Relaxed structures: LuScSbBi

The outermost plane of Bi on both faces of a (11-20) film of LuScSbBi was replaced by P or As. The film has 16 atoms in its cell. They relaxed, at the in-plane lattice that an earlier step gave it.

A (11-20) film of LuScSbBi, about 9 Å thick, relaxed in PBE (VASP):
16
Lattice="7.4297 0.0001 0 -2.4695 6.9959 0 0 0 19.4242" pbc="T T F"
Bi -1.146 3.504 6.2
Sb 1.16 6.987 6.294
Lu 3.673 5.245 6.782
Sc 1.279 1.752 6.852
Lu 4.918 1.744 8.389
Sc 0.044 5.257 8.399
Sb 2.429 3.499 8.78
Bi -2.416 6.993 8.785
Sb 3.664 0.001 10.644
Bi -1.182 3.495 10.64
Sc 1.279 1.759 11.025
Lu 3.683 5.242 11.036
Lu 4.908 1.747 12.643
Sc 0.044 5.25 12.572
Sb 2.394 3.489 13.131
Bi 0.089 0.006 13.224

A (11-20) film of LuScSbBi, about 9 Å thick, with P for the outermost Bi, relaxed in PBE (VASP):
16
Lattice="7.4297 0.0001 0 -2.4695 6.9959 0 0 0 20.0243" pbc="T T F"
Sb 1.379 6.836 6.545
P -1.22 3.531 7.083
Sc 0.867 2.055 7.2
Lu 3.872 5.119 7.151
Lu 4.906 1.701 8.629
Sc 0.07 5.265 8.601
Bi 0.1 0.025 9.086
Sb 2.437 3.453 9.088
Bi -1.135 3.523 10.938
Sb 1.202 6.951 10.937
Sc 1.305 1.767 11.423
Lu 3.672 5.199 11.395
Sc -0.367 5.553 12.824
P 0.014 0.033 12.941
Lu 5.107 1.621 12.874
Sb 2.613 3.338 13.479

A (11-20) film of LuScSbBi, about 9 Å thick, with As for the outermost Bi, relaxed in PBE (VASP):
16
Lattice="7.4297 0.0001 0 -2.4695 6.9959 0 0 0 20.0243" pbc="T T F"
Sb 1.158 6.995 6.587
As -1.164 3.5 6.924
Lu 3.847 5.127 7.109
Sc 1.117 1.88 7.181
Lu 4.924 1.743 8.639
Sc 0.038 5.236 8.615
Bi 0.061 0.003 9.078
Sb 2.432 3.501 9.089
Sb 3.667 0.003 10.936
Bi -1.174 3.501 10.946
Sc 1.273 1.738 11.409
Lu 3.689 5.241 11.385
Sc -0.118 5.378 12.844
Lu 5.081 1.629 12.915
As 0.07 0.002 13.101
Sb 2.392 3.497 13.437
